Computed properties of In4Ga2As2PSb3 (C2)

In4Ga2As2PSb3 was derived from In4Ga2P3Sb3 (C2; itself made from InP by substitution) by replacing 66.7% of the P by As in an ordered pattern.

Method
VASP relaxed the cell in PBEsol, with PBE PAW potentials (P, Ga_d, As, In_d, Sb), a 450 eV cutoff, Gaussian smearing of 0.02 eV. That geometry also served for rSCAN (VASP). A copy was also relaxed with the machine-learned potential PET-MAD-S 1.6.

Computing times, on virtual CPUs of a shared server
Method | k-points | One run
PBEsol (VASP) | 5×5×4 | 3.6 min on 4 CPUs
rSCAN (VASP) | 5×5×4 | 5.2 min on 8 CPUs
HSE06 (VASP) | 3×3×2 | 7.1 min on 16 CPUs
PET-MAD-S 1.6 | n/a | under 1 s on 1 CPU
One run is the wall time to compute the 12-atom cell from scratch, at fixed geometry with those k-points, plus any analysis of its bands, orbitals and charges, which differs between methods.

The formation energy's elemental references include orthorhombic P.

Structure
data_In4Ga2As2PSb3
_symmetry_space_group_name_H-M 'C2'
_symmetry_Int_Tables_number 5
_cell_length_a 18.267
_cell_length_b 6.15
_cell_length_c 6.12
_cell_angle_alpha 90
_cell_angle_beta 90.52
_cell_angle_gamma 90
loop_
_atom_site_label
_atom_site_fract_x
_atom_site_fract_y
_atom_site_fract_z
As1 0.158 0.3239 0.4811
P1 0 0.3169 0
Ga1 0.0776 0.1058 0.2346
In1 0.2472 0.0797 0.7157
In2 0.4186 0.0609 0.2395
Sb1 0 0.8546 0.5
Sb2 0.1654 0.844 0.0179

Ga has 1 As at 2.49, 1 P at 2.39 and 2 Sb at 2.64 to 2.66 Å.

Stability
At 0 K, PET-MAD-S 1.6 finds no imaginary vibration in a supercell of 24 atoms.

Properties
Property | Method and value
Band gap (eV) | PBEsol gives 0.00, rSCAN gives 0.24
Formation energy (eV/atom) | PBEsol gives −0.143, PET-MAD-S 1.6 gives −0.287
Volume per atom (Å³) | PBEsol gives 28.64, PET-MAD-S 1.6 gives 28.90
Bulk modulus (GPa) | PET-MAD-S 1.6 gives 52

It has no band gap in PBEsol.